Relaxed structures: KNa2ScBr6

In KNa2ScBr6, one Sc atom in 4 was replaced by Ti, Zr or La. All runs used one cell of 40 atoms, in which the atoms and the lattice relaxed.

KNa2ScBr6 (R3), relaxed in HSE06:
{"group": "R3", "cell": {"a": 7.446, "c": 20.281}, "sites": [["Br", "9b", 0.0385, 0.3611, 0.1109], ["Br", "9b", 0.0673, 0.6955, 0.2641], ["K", "3a", 0, 0, 0.001], ["Na", "3a", 0, 0, 0.1954], ["Na", "3a", 0, 0, 0.7092], ["Sc", "3a", 0, 0, 0.5161]]}

Ti substituting for Sc in KNa2ScBr6 (R3), 1 in 4, spin-polarized, relaxed in HSE06:
{"group": "R3", "cell": {"a": 14.876, "c": 20.222}, "sites": [["Br", "9b", 0.0054, 0.3531, 0.4438], ["Br", "9b", 0.006, 0.8561, 0.4458], ["Br", "9b", 0.0106, 0.1441, 0.5948], ["Br", "9b", 0.0134, 0.8278, 0.7773], ["Br", "9b", 0.0153, 0.6481, 0.5979], ["Br", "9b", 0.0189, 0.2006, 0.9309], ["Br", "9b", 0.1712, 0.6851, 0.7778], ["Br", "9b", 0.1818, 0.4808, 0.931], ["K", "3a", 0, 0, 0.0008], ["K", "9b", 0.0012, 0.5006, 0.0011], ["Na", "3a", 0, 0, 0.1953], ["Na", "3a", 0, 0, 0.7072], ["Na", "9b", 0.0014, 0.5003, 0.1954], ["Na", "9b", 0.1674, 0.8324, 0.0435], ["Sc", "9b", 0.0004, 0.5006, 0.5161], ["Ti", "3a", 0, 0, 0.5169]]}

Ti substituting for Sc in KNa2ScBr6 (R3), 1 in 4, spin-polarized, relaxed in PBEsol:
{"group": "R3", "cell": {"a": 14.7, "c": 19.859}, "sites": [["Br", "9b", 0.0065, 0.3534, 0.443], ["Br", "9b", 0.0076, 0.8574, 0.4446], ["Br", "9b", 0.0113, 0.1448, 0.5955], ["Br", "9b", 0.0128, 0.827, 0.7766], ["Br", "9b", 0.0164, 0.6492, 0.5992], ["Br", "9b", 0.0178, 0.201, 0.9324], ["Br", "9b", 0.1722, 0.6856, 0.7768], ["Br", "9b", 0.183, 0.4821, 0.9321], ["K", "3a", 0, 0, 0.0002], ["K", "9b", 0.0011, 0.5005, 0.0007], ["Na", "3a", 0, 0, 0.1941], ["Na", "3a", 0, 0, 0.7074], ["Na", "9b", 0.0013, 0.5003, 0.1943], ["Na", "9b", 0.1674, 0.8319, 0.0442], ["Sc", "9b", 0.0004, 0.5005, 0.5165], ["Ti", "3a", 0, 0, 0.5171]]}

Ti substituting for Sc in KNa2ScBr6 (R3), 1 in 4, spin-polarized, relaxed in r2SCAN:
{"group": "R3", "cell": {"a": 14.745, "c": 20.096}, "sites": [["Br", "9b", 0.0047, 0.3516, 0.4434], ["Br", "9b", 0.0054, 0.8546, 0.4453], ["Br", "9b", 0.0114, 0.1462, 0.5954], ["Br", "9b", 0.0125, 0.8286, 0.7769], ["Br", "9b", 0.0163, 0.6994, 0.9321], ["Br", "9b", 0.017, 0.1999, 0.9319], ["Br", "9b", 0.1706, 0.6836, 0.7772], ["Br", "9b", 0.1833, 0.4831, 0.9318], ["K", "3a", 0, 0, 0.0018], ["K", "9b", 0.0014, 0.5006, 0.0022], ["Na", "3a", 0, 0, 0.1936], ["Na", "3a", 0, 0, 0.7062], ["Na", "9b", 0.001, 0.5, 0.1939], ["Na", "9b", 0.1673, 0.8323, 0.0426], ["Sc", "9b", 0.0004, 0.5007, 0.5166], ["Ti", "3a", 0, 0, 0.5172]]}

Zr substituting for Sc in KNa2ScBr6 (R3), 1 in 4, spin-polarized, relaxed in HSE06:
{"group": "R3", "cell": {"a": 14.924, "c": 20.284}, "sites": [["Br", "9b", 0.0054, 0.3524, 0.4443], ["Br", "9b", 0.0062, 0.8492, 0.4444], ["Br", "9b", 0.0138, 0.6466, 0.5972], ["Br", "9b", 0.0148, 0.8287, 0.7774], ["Br", "9b", 0.0189, 0.1521, 0.599], ["Br", "9b", 0.0198, 0.2001, 0.9307], ["Br", "9b", 0.1726, 0.6864, 0.7776], ["Br", "9b", 0.1804, 0.4804, 0.9307], ["K", "3a", 0, 0, 0.0011], ["K", "9b", 0.167, 0.8329, 0.3338], ["Na", "3a", 0, 0, 0.196], ["Na", "3a", 0, 0, 0.7084], ["Na", "9b", 0.0008, 0.5005, 0.7089], ["Na", "9b", 0.1675, 0.8309, 0.5283], ["Sc", "9b", 0.1665, 0.3336, 0.8492], ["Zr", "3a", 0, 0, 0.517]]}

Zr substituting for Sc in KNa2ScBr6 (R3), 1 in 4, spin-polarized, relaxed in PBEsol:
{"group": "R3", "cell": {"a": 14.746, "c": 19.923}, "sites": [["Br", "9b", 0.0064, 0.3527, 0.4434], ["Br", "9b", 0.0084, 0.8517, 0.4432], ["Br", "9b", 0.0141, 0.8269, 0.776], ["Br", "9b", 0.015, 0.6482, 0.5983], ["Br", "9b", 0.0189, 0.2001, 0.9317], ["Br", "9b", 0.0221, 0.1532, 0.6007], ["Br", "9b", 0.1734, 0.6861, 0.7769], ["Br", "9b", 0.1818, 0.4815, 0.9321], ["K", "3a", 0, 0, 0.0009], ["K", "9b", 0.1669, 0.3349, 0.3327], ["Na", "3a", 0, 0, 0.195], ["Na", "3a", 0, 0, 0.7104], ["Na", "9b", 0.0005, 0.5004, 0.7094], ["Na", "9b", 0.168, 0.8309, 0.5269], ["Sc", "9b", 0.1668, 0.3338, 0.8495], ["Zr", "3a", 0, 0, 0.5178]]}

Zr substituting for Sc in KNa2ScBr6 (R3), 1 in 4, spin-polarized, relaxed in r2SCAN:
{"group": "R3", "cell": {"a": 14.796, "c": 20.141}, "sites": [["Br", "9b", 0.0049, 0.3508, 0.4438], ["Br", "9b", 0.0052, 0.8471, 0.4441], ["Br", "9b", 0.0141, 0.8295, 0.7768], ["Br", "9b", 0.0151, 0.6486, 0.598], ["Br", "9b", 0.0178, 0.1992, 0.9315], ["Br", "9b", 0.0199, 0.1544, 0.5997], ["Br", "9b", 0.1721, 0.685, 0.7771], ["Br", "9b", 0.1815, 0.4824, 0.9315], ["K", "3a", 0, 0, 0.0021], ["K", "9b", 0.1668, 0.8327, 0.3348], ["Na", "3a", 0, 0, 0.1946], ["Na", "3a", 0, 0, 0.7071], ["Na", "9b", 0.0009, 0.5004, 0.7082], ["Na", "9b", 0.1677, 0.8309, 0.5269], ["Sc", "9b", 0.1664, 0.3335, 0.8496], ["Zr", "3a", 0, 0, 0.5174]]}

La substituting for Sc in KNa2ScBr6 (R3), 1 in 4, relaxed in HSE06:
{"group": "R3", "cell": {"a": 14.989, "c": 20.495}, "sites": [["Br", "9b", 0.0054, 0.3494, 0.4463], ["Br", "9b", 0.009, 0.8356, 0.4387], ["Br", "9b", 0.0094, 0.6423, 0.5955], ["Br", "9b", 0.0182, 0.8316, 0.7794], ["Br", "9b", 0.0206, 0.2001, 0.9309], ["Br", "9b", 0.0365, 0.1627, 0.6065], ["Br", "9b", 0.1765, 0.4805, 0.93], ["Br", "9b", 0.1765, 0.6903, 0.7772], ["K", "3a", 0, 0, 0.0012], ["K", "9b", 0.1707, 0.3435, 0.3317], ["La", "3a", 0, 0, 0.5119], ["Na", "3a", 0, 0, 0.1966], ["Na", "3a", 0, 0, 0.7144], ["Na", "9b", 0.0052, 0.5033, 0.7066], ["Na", "9b", 0.1678, 0.8248, 0.5285], ["Sc", "9b", 0.1647, 0.3354, 0.8494]]}

La substituting for Sc in KNa2ScBr6 (R3), 1 in 4, relaxed in PBEsol:
{"group": "R3", "cell": {"a": 14.802, "c": 20.127}, "sites": [["Br", "9b", 0.0063, 0.3496, 0.4452], ["Br", "9b", 0.0101, 0.6432, 0.5966], ["Br", "9b", 0.0111, 0.8367, 0.4376], ["Br", "9b", 0.0178, 0.8303, 0.7784], ["Br", "9b", 0.0194, 0.1997, 0.9317], ["Br", "9b", 0.0409, 0.1642, 0.6083], ["Br", "9b", 0.1765, 0.4814, 0.9313], ["Br", "9b", 0.1773, 0.69, 0.7766], ["K", "3a", 0, 0, 0.0011], ["K", "9b", 0.1715, 0.346, 0.3307], ["La", "3a", 0, 0, 0.5122], ["Na", "3a", 0, 0, 0.1963], ["Na", "3a", 0, 0, 0.7153], ["Na", "9b", 0.0049, 0.5027, 0.7072], ["Na", "9b", 0.1678, 0.8249, 0.5273], ["Sc", "9b", 0.1648, 0.3357, 0.8497]]}

La substituting for Sc in KNa2ScBr6 (R3), 1 in 4, relaxed in r2SCAN:
{"group": "R3", "cell": {"a": 14.857, "c": 20.36}, "sites": [["Br", "9b", 0.0052, 0.3476, 0.4456], ["Br", "9b", 0.0086, 0.8339, 0.438], ["Br", "9b", 0.0104, 0.6436, 0.5964], ["Br", "9b", 0.0176, 0.8325, 0.7791], ["Br", "9b", 0.0179, 0.1988, 0.9316], ["Br", "9b", 0.04, 0.1652, 0.6077], ["Br", "9b", 0.1759, 0.6889, 0.7769], ["Br", "9b", 0.1763, 0.4824, 0.9308], ["K", "3a", 0, 0, 0.0023], ["K", "9b", 0.1722, 0.3459, 0.3323], ["La", "3a", 0, 0, 0.512], ["Na", "3a", 0, 0, 0.1957], ["Na", "3a", 0, 0, 0.7134], ["Na", "9b", 0.0054, 0.5024, 0.706], ["Na", "9b", 0.1673, 0.8245, 0.5269], ["Sc", "9b", 0.1643, 0.3355, 0.8498]]}
